Crystal record: Co3Ni4Pt (P2/m)

This crystal was modelled from Co3Ni5 (P2/m) by replacing 20% of the Ni by Cu in an ordered pattern, then replacing Cu by Pt.

PBEsol: plane-wave DFT, gave the structure
HSE06: hybrid DFT, at the PBEsol geometry
PET-OMat-S: machine-learned potential, relaxed for itself

Computing times, on virtual CPUs of a shared AMD EPYC server
Method | k-points | One run
PBEsol | 8×10×7 | 3.1 min on 2 CPUs
r2SCAN | 8×10×7 | 2.3 min on 4 CPUs
HSE06 | 7×8×6 | 8.7 min on 12 CPUs
PET-OMat-S | n/a | under 1 s on 1 CPU
PBEsol+DMFT (w2dynamics) | 10×8×8 | not given
One run is the wall time to compute the 8-atom cell from scratch, at fixed geometry with those k-points, plus any analysis of its bands, orbitals and charges, which differs between methods. DMFT's k-points and times are for primitive cells, which can have fewer atoms, and one run covers its bands and all the iterations of its loop.

HSE06 tends to make a metal's bands too wide and its moments too large, so a GGA is often nearer to measurement. The density of states is a broadened average over interpolated bands, and can be 20% or more from the value at the Fermi level itself. Bulk Co3Ni4Pt was computed with parallel spins. At its relaxed geometry under PBEsol, the lower of two antiparallel starts ends about 40 meV per magnetic atom higher, and no other order was tried.

The crystal is monoclinic (P2/m). Its primitive cell in JSON:
{"lattice_angstrom": [[5.0201, 0.0, -0.0016], [0.0, 3.5286, 0.0], [-2.4569, 0.0, 4.9966]], "species": ["Co", "Co", "Co", "Pt", "Ni", "Ni", "Ni", "Ni"], "fractional": [[0.0, 0.0, 0.0], [0.1103, 0.5, 0.7396], [0.8897, 0.5, 0.2604], [0.5, 0.0, 0.0], [0.2439, 0.0, 0.493], [0.7561, 0.0, 0.507], [0.3678, 0.5, 0.2534], [0.6322, 0.5, 0.7466]]}

Property | PBEsol | HSE06 | PET-OMat-S
Formation energy (eV/atom) | −0.028 | n/a | −0.034
Spin moment per atom (μB) | 1.01 | 1.18 | n/a
Volume per atom (Å³) | 11.06 | n/a | 11.49
Bulk modulus (GPa) | n/a | n/a | 186
Density of states at E_F (states/eV per atom) | 1.05 | 0.30 | n/a

It has no band gap in PBEsol, and the states at the Fermi level are mainly Ni d and Co d. It has none in HSE06 either. Dynamical mean-field theory (PBEsol+DMFT in w2dynamics; U = 7.3 eV and J = 0.88 eV on Co d; U = 8.5 eV and J = 0.93 eV on Ni d) describes the paramagnet at 600 K. Such results depend on U and J. The paramagnet is a metal whose quasiparticles are damped, so its mass enhancement is rough. It has a mass enhancement of 2.5 and unscreened d moments of up to 1.1 μB.

At 0 K, PET-OMat-S finds no imaginary vibration in a supercell of 64 atoms.